Relaxed structures: BaMgF4

In BaMgF4, one Mg atom in 4 was replaced by Cu or Au. All runs used one cell of 24 atoms, in which the atoms and the lattice relaxed.

Cu substituting for Mg in BaMgF4 (Cmcm), 1 in 4, spin-polarized, relaxed in HSE06:
24
Lattice="4.2711 -0.0013 5.6876 -4.2711 0.0013 5.6876 2.138 -7.2156 0" pbc="T T T"
F 2.109 -7.207 0.039
Mg 0.001 -1.312 1.424
F 0.024 -2.672 2.794
F 2.173 -7.213 2.871
F 2.128 -4.552 2.917
F -0.144 -5.996 4.266
F 4.419 -5.971 4.266
Cu 2.133 -5.895 4.266
Ba -2.138 -2.173 4.266
Ba 2.14 -2.056 4.266
F 2.128 -4.552 5.614
F 2.173 -7.213 5.66
F -2.128 -4.512 5.654
F 0.024 -2.672 5.738
F 4.248 -2.683 5.743
Ba 0 -5.104 7.118
Ba 4.271 -5.105 7.101
F -2.135 -1.252 7.086
Mg 0.001 -1.312 7.107
F 2.136 -1.253 7.133
F 2.109 -7.207 8.492
F -0.023 -2.682 8.476
F 2.143 -4.514 8.564
Mg 2.141 -5.908 9.953

Cu substituting for Mg in BaMgF4 (Cmcm), 1 in 4, spin-polarized, relaxed in PBEsol:
24
Lattice="4.2478 -0.0034 5.639 -4.2478 0.0034 5.639 2.1298 -7.0828 0" pbc="T T T"
F 2.125 -7.068 0.048
Mg 0.002 -1.317 1.415
F 2.148 -7.071 2.849
F 0.025 -2.657 2.795
F 2.125 -4.429 2.878
F -0.141 -5.884 4.229
F 4.4 -5.928 4.229
Cu 2.127 -5.751 4.229
Ba -2.13 -2.087 4.229
Ba 2.132 -1.967 4.229
F 2.148 -7.071 5.61
F -2.126 -4.392 5.628
F 2.125 -4.429 5.58
F 0.025 -2.657 5.664
F 4.224 -2.67 5.674
Ba 0 -5.056 7.044
Mg 0.002 -1.317 7.043
F -2.121 -1.223 7.038
Ba 4.248 -5.059 7.053
F 2.126 -1.226 7.059
F 2.125 -7.068 8.411
F -0.024 -2.666 8.423
F 2.122 -4.396 8.47
Mg 2.131 -5.772 9.868

Cu substituting for Mg in BaMgF4 (Cmcm), 1 in 4, spin-polarized, relaxed in r2SCAN:
24
Lattice="4.2544 -0.0015 5.6775 -4.2544 0.0015 5.6775 2.13 -7.0589 0" pbc="T T T"
F 2.118 -7.051 0.042
Mg 0 -1.312 1.424
F 0.021 -2.641 2.802
F 2.148 -7.045 2.862
F 2.124 -4.412 2.907
F -0.141 -5.919 4.258
F 4.402 -5.923 4.258
Cu 2.125 -5.73 4.258
Ba -2.134 -2.033 4.258
Ba 2.136 -1.934 4.258
F -2.125 -4.39 5.649
F 2.124 -4.412 5.609
F 2.148 -7.045 5.655
F 4.234 -2.656 5.728
F 0.021 -2.641 5.714
Ba 0 -5.067 7.097
Ba 4.254 -5.068 7.096
Mg 0 -1.312 7.092
F -2.126 -1.19 7.084
F 2.128 -1.192 7.11
F 2.118 -7.051 8.474
F 2.13 -4.391 8.544
F -0.021 -2.654 8.466
Mg 2.133 -5.755 9.936

Au substituting for Mg in BaMgF4 (Cmcm), 1 in 4, spin-polarized, relaxed in HSE06:
24
Lattice="4.3059 -0.156 5.8491 -4.3059 0.156 5.8491 2.4198 -7.4838 0" pbc="T T T"
Mg 0.112 -1.314 1.401
F 2.439 -7.322 2.695
F 2.284 -4.618 2.89
F 0.015 -2.632 2.852
F 4.87 -7.161 4.387
Au 2.421 -6.077 4.387
F -0.162 -5.325 4.387
Ba -2.129 -2.469 4.387
Ba 2.229 -2.23 4.387
F -2.357 -4.765 5.801
F -3.763 0.133 5.84
F 2.284 -4.618 5.883
F 4.411 -2.881 5.922
F 0.015 -2.632 5.921
F 2.439 -7.322 6.078
Ba -0.028 -5.139 7.089
F 2.312 -1.427 7.112
Mg 0.112 -1.314 7.373
Ba 4.278 -5.295 7.533
F -1.994 -1.27 7.511
F 0.106 -2.725 8.701
F 1.949 -4.921 8.822
F 0.543 -0.023 8.782
Mg 2.342 -6.302 10.236

Au substituting for Mg in BaMgF4 (Cmcm), 1 in 4, spin-polarized, relaxed in PBEsol:
24
Lattice="4.2601 -0.1438 5.8161 -4.2601 0.1438 5.8161 2.3768 -7.3837 0" pbc="T T T"
Mg 0.124 -1.311 1.392
F 2.37 -7.159 2.626
F 2.241 -4.519 2.85
F 0.005 -2.607 2.852
F 4.778 -7.069 4.362
Au 2.378 -5.966 4.362
F -0.166 -5.214 4.362
Ba -2.115 -2.446 4.362
Ba 2.202 -2.218 4.362
F -2.342 -4.71 5.782
F -3.68 0.098 5.784
F 2.241 -4.519 5.874
F 4.356 -2.875 5.886
F 0.005 -2.607 5.872
F 2.37 -7.159 6.098
F 2.275 -1.399 7.048
Ba -0.038 -5.112 7.05
Mg 0.124 -1.311 7.332
Ba 4.222 -5.256 7.49
F -1.985 -1.255 7.492
F 0.096 -2.731 8.654
F 1.918 -4.853 8.759
F 0.58 -0.046 8.757
Mg 2.303 -6.217 10.178

Au substituting for Mg in BaMgF4 (Cmcm), 1 in 4, spin-polarized, relaxed in r2SCAN:
24
Lattice="4.307 -0.1153 5.8111 -4.307 0.1153 5.8111 2.3563 -7.2981 0" pbc="T T T"
Mg 0.076 -1.323 1.393
F 2.369 -7.096 2.626
F 2.221 -4.434 2.836
F -0.004 -2.583 2.862
F 4.788 -6.841 4.358
Au 2.37 -5.869 4.358
F -0.155 -5.311 4.358
Ba -2.169 -2.32 4.358
Ba 2.209 -2.129 4.358
F -2.319 -4.646 5.773
F -3.809 0.016 5.754
F 2.221 -4.434 5.88
F 4.372 -2.859 5.897
F -0.004 -2.583 5.855
F 2.369 -7.096 6.09
Ba -0.035 -5.122 7.092
F 2.285 -1.337 7.085
Mg 0.076 -1.323 7.323
Ba 4.272 -5.237 7.436
F -2.022 -1.222 7.443
F 0.065 -2.743 8.63
F 1.988 -4.761 8.755
F 0.498 -0.099 8.773
Mg 2.308 -6.113 10.169
